Trigonal ZrGeS2Se2 from first principles

This crystal was built from SnGeS2Se2 (P-3m1; itself made from SnSe2 by substitution) by replacing Sn by Si, then replacing Si by Zr.

Method
Our DFT code relaxed the cell in rVV10, with our DFT code's soft PAW datasets, plane waves to 420 eV, Gaussian smearing of 0.1 eV. That geometry also served for TASK (VASP). A copy was also relaxed with r2SCAN+rVV10 (VASP).

Computing times, on virtual CPUs of a shared AMD EPYC server
Method | k-points | One run
rVV10 (our DFT code) | 11×11×3 | 31 s on 1 CPU
r2SCAN+rVV10 (VASP) | 11×11×3 | not given
TASK (VASP) | 11×11×3 | not given
RPA@r2SCAN (VASP) | n/a | not given
One run is the wall time to compute the 6-atom cell from scratch, at fixed geometry with those k-points, plus any analysis of its bands, orbitals and charges, which differs between methods. The RPA's time for a cell covers about twenty starts of its program, on the primitive cell and several k-meshes, which count as one run.

The formation energy's elemental references include the S8 molecule. TASK is a meta-GGA for band gaps, whose exchange depends strongly on the kinetic energy density, with LDA correlation. The geometry comes from the rVV10 functional, which tends to make lattice constants too large, by up to about 3%.

Properties
Property | Method and value
Band gap (eV) | rVV10 gives 0.00, r2SCAN+rVV10 gives 0.19, TASK gives 0.48
Formation energy (eV/atom) | rVV10 gives −0.889, r2SCAN+rVV10 gives −1.016
Volume per atom (Å³) | rVV10 gives 23.53, r2SCAN+rVV10 gives 22.89
Bulk modulus (GPa) | rVV10 gives 36, r2SCAN+rVV10 gives 37
Harmonic-mean electron mass (m_e) | TASK gives 0.387

It has no band gap in rVV10. LDA in the program GPAW disagrees on the volume per atom, giving 21.11 Å³.

Stability
At 0 K, rVV10 finds no imaginary vibration at the zone centre. The RPA's numerical error is about 5 meV per atom in a crystal with a clear gap and 15 in one without, or at times three times that, so it doesn't resolve smaller differences. In RPA@r2SCAN (VASP), at the rVV10 geometry and so with some strain energy, this crystal's formation energy from the elements is −0.958 eV/atom.

Structure
The crystal is trigonal (P-3m1). Its primitive cell in POSCAR format:
ZrGeS2Se2
1.0
-3.6859 0 -0.0006
-1.8429 -3.1921 -0.0006
-0.0019 -0.0011 12.0002
S Ge Se Zr
2 1 2 1
Direct
0.3333 0.3333 0.1226
0.6667 0.6667 0.8774
0 0 0.5
0.6667 0.6667 0.3718
0.3333 0.3333 0.6282
0 0 0